Relaxed structures: NbRhCu4

Hydrostatic pressure was applied to NbRhCu4. The atoms and the lattice relaxed at each pressure.

NbRhCu4 (F-43m), relaxed in r2SCAN+rVV10 (our DFT code):
{"group": "F-43m", "cell": {"a": 6.699}, "sites": [["Cu", "16e", 0.1246, 0.1246, 0.6246], ["Nb", "4a", 0, 0, 0], ["Rh", "4c", 0.25, 0.25, 0.25]]}

NbRhCu4 (F-43m), relaxed in HSE06 (our DFT code):
{"group": "F-43m", "cell": {"a": 6.744}, "sites": [["Cu", "16e", 0.1245, 0.1245, 0.6245], ["Nb", "4a", 0, 0, 0], ["Rh", "4c", 0.25, 0.25, 0.25]]}

NbRhCu4 (F-43m), relaxed in HSE12 (our DFT code):
{"group": "F-43m", "cell": {"a": 6.736}, "sites": [["Cu", "16e", 0.1244, 0.1244, 0.6244], ["Nb", "4a", 0, 0, 0], ["Rh", "4c", 0.25, 0.25, 0.25]]}

NbRhCu4 (F-43m), at 3 GPa, relaxed in r2SCAN (our DFT code):
{"group": "F-43m", "cell": {"a": 6.691}, "sites": [["Cu", "16e", 0.1246, 0.1246, 0.6246], ["Nb", "4a", 0, 0, 0], ["Rh", "4c", 0.25, 0.25, 0.25]]}

NbRhCu4 (F-43m), at 3 GPa, relaxed in PBEsol (our DFT code):
{"group": "F-43m", "cell": {"a": 6.661}, "sites": [["Cu", "16e", 0.1246, 0.1246, 0.6246], ["Nb", "4a", 0, 0, 0], ["Rh", "4c", 0.25, 0.25, 0.25]]}

NbRhCu4 (F-43m), at 3 GPa, relaxed in LDA (VASP):
{"group": "F-43m", "cell": {"a": 6.608}, "sites": [["Cu", "16e", 0.1246, 0.1246, 0.6246], ["Nb", "4a", 0, 0, 0], ["Rh", "4c", 0.25, 0.25, 0.25]]}

NbRhCu4 (F-43m), at 3 GPa, relaxed in r2SCAN+rVV10 (our DFT code):
{"group": "F-43m", "cell": {"a": 6.669}, "sites": [["Cu", "16e", 0.1246, 0.1246, 0.6246], ["Nb", "4a", 0, 0, 0], ["Rh", "4c", 0.25, 0.25, 0.25]]}

NbRhCu4 (F-43m), at 3 GPa, relaxed in r2SCAN-L (VASP):
{"group": "F-43m", "cell": {"a": 6.73}, "sites": [["Cu", "16e", 0.1246, 0.1246, 0.6246], ["Nb", "4a", 0, 0, 0], ["Rh", "4c", 0.25, 0.25, 0.25]]}

NbRhCu4 (F-43m), at 3 GPa, relaxed in HSE06 (our DFT code):
{"group": "F-43m", "cell": {"a": 6.71}, "sites": [["Cu", "16e", 0.1245, 0.1245, 0.6245], ["Nb", "4a", 0, 0, 0], ["Rh", "4c", 0.25, 0.25, 0.25]]}

NbRhCu4 (F-43m), at 3 GPa, relaxed in HSE12 (our DFT code):
{"group": "F-43m", "cell": {"a": 6.702}, "sites": [["Cu", "16e", 0.1244, 0.1244, 0.6244], ["Nb", "4a", 0, 0, 0], ["Rh", "4c", 0.25, 0.25, 0.25]]}

NbRhCu4 (F-43m), at 6 GPa, relaxed in r2SCAN (our DFT code):
{"group": "F-43m", "cell": {"a": 6.661}, "sites": [["Cu", "16e", 0.1246, 0.1246, 0.6246], ["Nb", "4a", 0, 0, 0], ["Rh", "4c", 0.25, 0.25, 0.25]]}

NbRhCu4 (F-43m), at 6 GPa, relaxed in PBEsol (our DFT code):
{"group": "F-43m", "cell": {"a": 6.633}, "sites": [["Cu", "16e", 0.1246, 0.1246, 0.6246], ["Nb", "4a", 0, 0, 0], ["Rh", "4c", 0.25, 0.25, 0.25]]}

NbRhCu4 (F-43m), at 6 GPa, relaxed in LDA (VASP):
{"group": "F-43m", "cell": {"a": 6.581}, "sites": [["Cu", "16e", 0.1246, 0.1246, 0.6246], ["Nb", "4a", 0, 0, 0], ["Rh", "4c", 0.25, 0.25, 0.25]]}

NbRhCu4 (F-43m), at 6 GPa, relaxed in r2SCAN+rVV10 (our DFT code):
{"group": "F-43m", "cell": {"a": 6.64}, "sites": [["Cu", "16e", 0.1246, 0.1246, 0.6246], ["Nb", "4a", 0, 0, 0], ["Rh", "4c", 0.25, 0.25, 0.25]]}

NbRhCu4 (F-43m), at 6 GPa, relaxed in r2SCAN-L (VASP):
{"group": "F-43m", "cell": {"a": 6.699}, "sites": [["Cu", "16e", 0.1246, 0.1246, 0.6246], ["Nb", "4a", 0, 0, 0], ["Rh", "4c", 0.25, 0.25, 0.25]]}

NbRhCu4 (F-43m), at 6 GPa, relaxed in HSE06 (our DFT code):
{"group": "F-43m", "cell": {"a": 6.678}, "sites": [["Cu", "16e", 0.1245, 0.1245, 0.6245], ["Nb", "4a", 0, 0, 0], ["Rh", "4c", 0.25, 0.25, 0.25]]}

NbRhCu4 (F-43m), at 6 GPa, relaxed in HSE12 (our DFT code):
{"group": "F-43m", "cell": {"a": 6.671}, "sites": [["Cu", "16e", 0.1244, 0.1244, 0.6244], ["Nb", "4a", 0, 0, 0], ["Rh", "4c", 0.25, 0.25, 0.25]]}

NbRhCu4 (F-43m), at 9 GPa, relaxed in r2SCAN (our DFT code):
{"group": "F-43m", "cell": {"a": 6.634}, "sites": [["Cu", "16e", 0.1246, 0.1246, 0.6246], ["Nb", "4a", 0, 0, 0], ["Rh", "4c", 0.25, 0.25, 0.25]]}

NbRhCu4 (F-43m), at 9 GPa, relaxed in PBEsol (our DFT code):
{"group": "F-43m", "cell": {"a": 6.606}, "sites": [["Cu", "16e", 0.1246, 0.1246, 0.6246], ["Nb", "4a", 0, 0, 0], ["Rh", "4c", 0.25, 0.25, 0.25]]}

NbRhCu4 (F-43m), at 9 GPa, relaxed in LDA (VASP):
{"group": "F-43m", "cell": {"a": 6.556}, "sites": [["Cu", "16e", 0.1246, 0.1246, 0.6246], ["Nb", "4a", 0, 0, 0], ["Rh", "4c", 0.25, 0.25, 0.25]]}

NbRhCu4 (F-43m), at 9 GPa, relaxed in r2SCAN+rVV10 (our DFT code):
{"group": "F-43m", "cell": {"a": 6.614}, "sites": [["Cu", "16e", 0.1246, 0.1246, 0.6246], ["Nb", "4a", 0, 0, 0], ["Rh", "4c", 0.25, 0.25, 0.25]]}

NbRhCu4 (F-43m), at 9 GPa, relaxed in r2SCAN-L (VASP):
{"group": "F-43m", "cell": {"a": 6.669}, "sites": [["Cu", "16e", 0.1246, 0.1246, 0.6246], ["Nb", "4a", 0, 0, 0], ["Rh", "4c", 0.25, 0.25, 0.25]]}

NbRhCu4 (F-43m), at 9 GPa, relaxed in HSE06 (our DFT code):
{"group": "F-43m", "cell": {"a": 6.649}, "sites": [["Cu", "16e", 0.1245, 0.1245, 0.6245], ["Nb", "4a", 0, 0, 0], ["Rh", "4c", 0.25, 0.25, 0.25]]}

NbRhCu4 (F-43m), at 9 GPa, relaxed in HSE12 (our DFT code):
{"group": "F-43m", "cell": {"a": 6.642}, "sites": [["Cu", "16e", 0.1244, 0.1244, 0.6244], ["Nb", "4a", 0, 0, 0], ["Rh", "4c", 0.25, 0.25, 0.25]]}
